Relaxed structures: WTi3O8

Hydrostatic pressure was applied to WTi3O8. The atoms and the lattice relaxed at each pressure.

WTi3O8 (P2/m), at 2.5 GPa, relaxed in PBEsol (Quantum ESPRESSO):
{"group": "P2/m", "cell": {"a": 4.659, "b": 2.896, "c": 9.301, "beta": 90.89}, "sites": [["O", "2m", 0.1885, 0, 0.4011], ["O", "2m", 0.2147, 0, 0.8961], ["O", "2n", 0.2926, 0.5, 0.1503], ["O", "2n", 0.3107, 0.5, 0.6492], ["Ti", "1f", 0, 0.5, 0.5], ["Ti", "2m", 0.4947, 0, 0.2592], ["W", "1b", 0, 0.5, 0]]}

WTi3O8 (P2/m), at 5 GPa, relaxed in PBEsol (Quantum ESPRESSO):
{"group": "P2/m", "cell": {"a": 4.644, "b": 2.888, "c": 9.262, "beta": 90.88}, "sites": [["O", "2m", 0.1882, 0, 0.4007], ["O", "2m", 0.2149, 0, 0.8957], ["O", "2n", 0.2933, 0.5, 0.1503], ["O", "2n", 0.3105, 0.5, 0.6486], ["Ti", "1f", 0, 0.5, 0.5], ["Ti", "2m", 0.4948, 0, 0.2594], ["W", "1b", 0, 0.5, 0]]}

WTi3O8 (P2/m), at 7.5 GPa, relaxed in PBEsol (Quantum ESPRESSO):
{"group": "P2/m", "cell": {"a": 4.631, "b": 2.881, "c": 9.222, "beta": 90.87}, "sites": [["O", "2m", 0.1874, 0, 0.4001], ["O", "2m", 0.2147, 0, 0.8951], ["O", "2n", 0.2944, 0.5, 0.1501], ["O", "2n", 0.3108, 0.5, 0.6479], ["Ti", "1f", 0, 0.5, 0.5], ["Ti", "2m", 0.4949, 0, 0.2595], ["W", "1b", 0, 0.5, 0]]}
